Mn4Ni3Al (Immm)

This crystal was modelled from Mn4Fe3Al (Immm) by replacing Fe by Ni.

How was it computed?
Quantum ESPRESSO relaxed the cell in PBEsol, with GBRV 1.5 ultrasoft PBEsol pseudopotentials, cutoffs of 45 Ry for the orbitals and 360 Ry for the density, and Gaussian smearing of 0.1 eV. A copy was also relaxed with the machine-learned potential MACE-MPA-0.

Computing times, on virtual CPUs of a shared Intel Xeon server
Method | k-points | One run
PBEsol (Quantum ESPRESSO) | 10×10×10 | 8.2 min on 16 CPUs
MACE-MPA-0 | n/a | under 1 s on 1 CPU
PBEsol+DMFT (w2dynamics) | 10×10×10 | not given
One run is the wall time to compute the 8-atom cell from scratch, at fixed geometry with those k-points, plus any analysis of its bands, orbitals and charges, which differs between methods. DMFT's k-points and times are for primitive cells, which can have fewer atoms, and one run covers its bands and all the iterations of its loop.

The cell's proportions changed by 36% as it relaxed. The formation energy's elemental references include antiferromagnetic fcc Mn. The spins were started parallel, and another order may lie lower.

What does the calculation predict?
Formation energy (eV/atom): MACE-MPA-0 gives −0.174
Volume per atom (Å³): MACE-MPA-0 gives 11.59
Bulk modulus (GPa): MACE-MPA-0 gives 102

Dynamical mean-field theory (PBEsol+DMFT in w2dynamics; U = 6 eV and J = 0.76 eV on Mn d; U = 8.5 eV and J = 0.93 eV on Ni d) describes the paramagnet at 600 K. Such results depend on U and J. The paramagnet is a metal whose quasiparticles are damped, so its mass enhancement is rough. It has a mass enhancement of 2.5 and unscreened d moments of up to 1.6 μB.

What is known of its stability?
At 0 K, MACE-MPA-0 finds no imaginary vibration in a supercell of 64 atoms.

Where are the atoms?
The crystal is orthorhombic (Immm). Its primitive cell in POSCAR format:
Mn4Ni3Al
1.0
-3.591 0 0
0 3.5184 0
1.7955 -1.7592 -7.0185
Al Mn Ni
1 4 3
Direct
0.5 0.5 0
0.7494 0.7494 0.4988
0.2506 0.2506 0.5012
0.1352 0.6352 0.2705
0.8648 0.3648 0.7295
0 0 0
0.3745 0.8745 0.7489
0.6255 0.1255 0.2511